Relaxed structures: SrMgAu2Ga2

In SrMgAu2Ga2, every Au atom was replaced by Cu, Zn or Ag. Each began in the structure of SrMgAu2Ga2, and the atoms and the lattice relaxed within its symmetry.

SrMgAu2Ga2 (P-3m1), relaxed in optB88-vdW (VASP):
{"group": "P-3m1", "cell": {"a": 4.505, "c": 7.397}, "sites": [["Au", "2d", "1/3", "2/3", 0.3106], ["Ga", "2d", "1/3", "2/3", 0.7077], ["Mg", "1b", 0, 0, 0.5], ["Sr", "1a", 0, 0, 0]]}

SrMgAu2Ga2 (P-3m1), relaxed in r2SCAN+SOC (our DFT code):
{"group": "P-3m1", "cell": {"a": 4.452, "c": 7.432}, "sites": [["Au", "2d", "1/3", "2/3", 0.3117], ["Ga", "2d", "1/3", "2/3", 0.6982], ["Mg", "1b", 0, 0, 0.5], ["Sr", "1a", 0, 0, 0]]}

SrMgAu2Ga2 (P-3m1), relaxed in MS0 (VASP):
{"group": "P-3m1", "cell": {"a": 4.453, "c": 7.431}, "sites": [["Au", "2d", "1/3", "2/3", 0.3132], ["Ga", "2d", "1/3", "2/3", 0.6875], ["Mg", "1b", 0, 0, 0.5], ["Sr", "1a", 0, 0, 0]]}

SrMgAu2Ga2 (P-3m1), relaxed in HSE06 (our DFT code):
{"group": "P-3m1", "cell": {"a": 4.494, "c": 7.437}, "sites": [["Au", "2d", "1/3", "2/3", 0.3121], ["Ga", "2d", "1/3", "2/3", 0.6985], ["Mg", "1b", 0, 0, 0.5], ["Sr", "1a", 0, 0, 0]]}

SrMgCu2Ga2 (P-3m1), relaxed in PBEsol (our DFT code):
{"group": "P-3m1", "cell": {"a": 4.283, "c": 7.215}, "sites": [["Cu", "2d", "1/3", "2/3", 0.3351], ["Ga", "2d", "1/3", "2/3", 0.6951], ["Mg", "1b", 0, 0, 0.5], ["Sr", "1a", 0, 0, 0]]}

SrMgCu2Ga2 (P-3m1), relaxed in optB88-vdW (VASP):
{"group": "P-3m1", "cell": {"a": 4.333, "c": 7.282}, "sites": [["Cu", "2d", "1/3", "2/3", 0.3326], ["Ga", "2d", "1/3", "2/3", 0.6979], ["Mg", "1b", 0, 0, 0.5], ["Sr", "1a", 0, 0, 0]]}

SrMgCu2Ga2 (P-3m1), relaxed in r2SCAN+SOC (our DFT code):
{"group": "P-3m1", "cell": {"a": 4.298, "c": 7.321}, "sites": [["Cu", "2d", "1/3", "2/3", 0.3385], ["Ga", "2d", "1/3", "2/3", 0.6928], ["Mg", "1b", 0, 0, 0.5], ["Sr", "1a", 0, 0, 0]]}

SrMgCu2Ga2 (P-3m1), relaxed in HSE06 (our DFT code):
{"group": "P-3m1", "cell": {"a": 4.343, "c": 7.363}, "sites": [["Cu", "2d", "1/3", "2/3", 0.3313], ["Ga", "2d", "1/3", "2/3", 0.6944], ["Mg", "1b", 0, 0, 0.5], ["Sr", "1a", 0, 0, 0]]}

SrMgZn2Ga2 (P-3m1), relaxed in PBEsol (our DFT code):
{"group": "P-3m1", "cell": {"a": 4.352, "c": 7.365}, "sites": [["Ga", "2d", "1/3", "2/3", 0.7123], ["Mg", "1b", 0, 0, 0.5], ["Sr", "1a", 0, 0, 0], ["Zn", "2d", "1/3", "2/3", 0.3067]]}

SrMgZn2Ga2 (P-3m1), relaxed in optB88-vdW (VASP):
{"group": "P-3m1", "cell": {"a": 4.407, "c": 7.472}, "sites": [["Ga", "2d", "1/3", "2/3", 0.7161], ["Mg", "1b", 0, 0, 0.5], ["Sr", "1a", 0, 0, 0], ["Zn", "2d", "1/3", "2/3", 0.3044]]}

SrMgZn2Ga2 (P-3m1), relaxed in r2SCAN+SOC (our DFT code):
{"group": "P-3m1", "cell": {"a": 4.364, "c": 7.498}, "sites": [["Ga", "2d", "1/3", "2/3", 0.7094], ["Mg", "1b", 0, 0, 0.5], ["Sr", "1a", 0, 0, 0], ["Zn", "2d", "1/3", "2/3", 0.3091]]}

SrMgZn2Ga2 (P-3m1), relaxed in HSE06 (our DFT code):
{"group": "P-3m1", "cell": {"a": 4.424, "c": 7.527}, "sites": [["Ga", "2d", "1/3", "2/3", 0.712], ["Mg", "1b", 0, 0, 0.5], ["Sr", "1a", 0, 0, 0], ["Zn", "2d", "1/3", "2/3", 0.3051]]}

SrMgAg2Ga2 (P-3m1), relaxed in optB88-vdW (VASP):
{"group": "P-3m1", "cell": {"a": 4.554, "c": 7.371}, "sites": [["Ag", "2d", "1/3", "2/3", 0.3253], ["Ga", "2d", "1/3", "2/3", 0.7145], ["Mg", "1b", 0, 0, 0.5], ["Sr", "1a", 0, 0, 0]]}

SrMgAg2Ga2 (P-3m1), relaxed in r2SCAN+SOC (our DFT code):
{"group": "P-3m1", "cell": {"a": 4.524, "c": 7.423}, "sites": [["Ag", "2d", "1/3", "2/3", 0.3274], ["Ga", "2d", "1/3", "2/3", 0.7056], ["Mg", "1b", 0, 0, 0.5], ["Sr", "1a", 0, 0, 0]]}

SrMgAg2Ga2 (P-3m1), relaxed in MS0 (VASP):
{"group": "P-3m1", "cell": {"a": 4.505, "c": 7.542}, "sites": [["Ag", "2d", "1/3", "2/3", 0.3169], ["Ga", "2d", "1/3", "2/3", 0.6779], ["Mg", "1b", 0, 0, 0.5], ["Sr", "1a", 0, 0, 0]]}

SrMgAg2Ga2 (P-3m1), relaxed in HSE06 (our DFT code):
{"group": "P-3m1", "cell": {"a": 4.558, "c": 7.467}, "sites": [["Ag", "2d", "1/3", "2/3", 0.3238], ["Ga", "2d", "1/3", "2/3", 0.7065], ["Mg", "1b", 0, 0, 0.5], ["Sr", "1a", 0, 0, 0]]}

SrMgCu2Ga2 (P-3m1), held on the lattice of SrMgAu2Ga2, relaxed in r2SCAN (our DFT code):
{"group": "P-3m1", "cell": {"a": 4.466, "c": 7.434}, "sites": [["Cu", "2d", "1/3", "2/3", 0.3434], ["Ga", "2d", "1/3", "2/3", 0.6906], ["Mg", "1b", 0, 0, 0.5], ["Sr", "1a", 0, 0, 0]]}

SrMgCu2Ga2 (P-3m1), held on the lattice of SrMgAu2Ga2, relaxed in PBEsol (our DFT code):
{"group": "P-3m1", "cell": {"a": 4.454, "c": 7.317}, "sites": [["Cu", "2d", "1/3", "2/3", 0.3387], ["Ga", "2d", "1/3", "2/3", 0.6925], ["Mg", "1b", 0, 0, 0.5], ["Sr", "1a", 0, 0, 0]]}

SrMgCu2Ga2 (P-3m1), held on the lattice of SrMgAu2Ga2, relaxed in optB88-vdW (VASP):
{"group": "P-3m1", "cell": {"a": 4.505, "c": 7.398}, "sites": [["Cu", "2d", "1/3", "2/3", 0.3374], ["Ga", "2d", "1/3", "2/3", 0.6958], ["Mg", "1b", 0, 0, 0.5], ["Sr", "1a", 0, 0, 0]]}

SrMgCu2Ga2 (P-3m1), held on the lattice of SrMgAu2Ga2, relaxed in r2SCAN+SOC (our DFT code):
{"group": "P-3m1", "cell": {"a": 4.452, "c": 7.43}, "sites": [["Cu", "2d", "1/3", "2/3", 0.3428], ["Ga", "2d", "1/3", "2/3", 0.6906], ["Mg", "1b", 0, 0, 0.5], ["Sr", "1a", 0, 0, 0]]}

SrMgCu2Ga2 (P-3m1), held on the lattice of SrMgAu2Ga2, relaxed in HSE06 (our DFT code):
{"group": "P-3m1", "cell": {"a": 4.494, "c": 7.438}, "sites": [["Cu", "2d", "1/3", "2/3", 0.3341], ["Ga", "2d", "1/3", "2/3", 0.6936], ["Mg", "1b", 0, 0, 0.5], ["Sr", "1a", 0, 0, 0]]}
